Relaxed structures: Ca5Au4In

In Ca5Au4In, every In atom was replaced by Mg, Al, Tl or Pb. Each began in the structure of Ca5Au4In, and the atoms and the lattice relaxed within its symmetry.

Ca5Au4In (P4/mmm), relaxed in r2SCAN (VASP):
{"group": "P4/mmm", "cell": {"a": 3.613, "c": 18.811}, "sites": [["Au", "2h", 0.5, 0.5, 0.0958], ["Au", "2h", 0.5, 0.5, 0.2885], ["Ca", "1a", 0, 0, 0], ["Ca", "2g", 0, 0, 0.1913], ["Ca", "2g", 0, 0, 0.3826], ["In", "1d", 0.5, 0.5, 0.5]]}

Ca5Au4In (P4/mmm), relaxed in PBEsol (VASP):
{"group": "P4/mmm", "cell": {"a": 3.572, "c": 18.616}, "sites": [["Au", "2h", 0.5, 0.5, 0.0958], ["Au", "2h", 0.5, 0.5, 0.2888], ["Ca", "1a", 0, 0, 0], ["Ca", "2g", 0, 0, 0.1914], ["Ca", "2g", 0, 0, 0.3826], ["In", "1d", 0.5, 0.5, 0.5]]}

Ca5Au4Mg (P4/mmm), relaxed in PBEsol (VASP):
{"group": "P4/mmm", "cell": {"a": 3.615, "c": 18.537}, "sites": [["Au", "2h", 0.5, 0.5, 0.0954], ["Au", "2h", 0.5, 0.5, 0.2865], ["Ca", "1a", 0, 0, 0], ["Ca", "2g", 0, 0, 0.1893], ["Ca", "2g", 0, 0, 0.3764], ["Mg", "1d", 0.5, 0.5, 0.5]]}

Ca5Au4Al (P4/mmm), relaxed in PBEsol (VASP):
{"group": "P4/mmm", "cell": {"a": 3.607, "c": 17.806}, "sites": [["Al", "1d", 0.5, 0.5, 0.5], ["Au", "2h", 0.5, 0.5, 0.0989], ["Au", "2h", 0.5, 0.5, 0.298], ["Ca", "1a", 0, 0, 0], ["Ca", "2g", 0, 0, 0.1971], ["Ca", "2g", 0, 0, 0.3937]]}

Ca5Au4Tl (P4/mmm), relaxed in PBEsol (VASP):
{"group": "P4/mmm", "cell": {"a": 3.586, "c": 18.531}, "sites": [["Au", "2h", 0.5, 0.5, 0.0959], ["Au", "2h", 0.5, 0.5, 0.2887], ["Ca", "1a", 0, 0, 0], ["Ca", "2g", 0, 0, 0.1914], ["Ca", "2g", 0, 0, 0.3829], ["Tl", "1d", 0.5, 0.5, 0.5]]}

Ca5Au4Pb (P4/mmm), relaxed in PBEsol (VASP):
{"group": "P4/mmm", "cell": {"a": 3.602, "c": 18.483}, "sites": [["Au", "2h", 0.5, 0.5, 0.0957], ["Au", "2h", 0.5, 0.5, 0.2875], ["Ca", "1a", 0, 0, 0], ["Ca", "2g", 0, 0, 0.1914], ["Ca", "2g", 0, 0, 0.3825], ["Pb", "1d", 0.5, 0.5, 0.5]]}

Ca5Au4Al (P4/mmm), held on the lattice of Ca5Au4In, relaxed in r2SCAN (VASP):
{"group": "P4/mmm", "cell": {"a": 3.613, "c": 18.81}, "sites": [["Al", "1d", 0.5, 0.5, 0.5], ["Au", "2h", 0.5, 0.5, 0.0976], ["Au", "2h", 0.5, 0.5, 0.294], ["Ca", "1a", 0, 0, 0], ["Ca", "2g", 0, 0, 0.1951], ["Ca", "2g", 0, 0, 0.3902]]}

Ca5Au4Al (P4/mmm), held on the lattice of Ca5Au4In, relaxed in PBEsol (VASP):
{"group": "P4/mmm", "cell": {"a": 3.572, "c": 18.616}, "sites": [["Al", "1d", 0.5, 0.5, 0.5], ["Au", "2h", 0.5, 0.5, 0.0976], ["Au", "2h", 0.5, 0.5, 0.2944], ["Ca", "1a", 0, 0, 0], ["Ca", "2g", 0, 0, 0.1952], ["Ca", "2g", 0, 0, 0.3899]]}
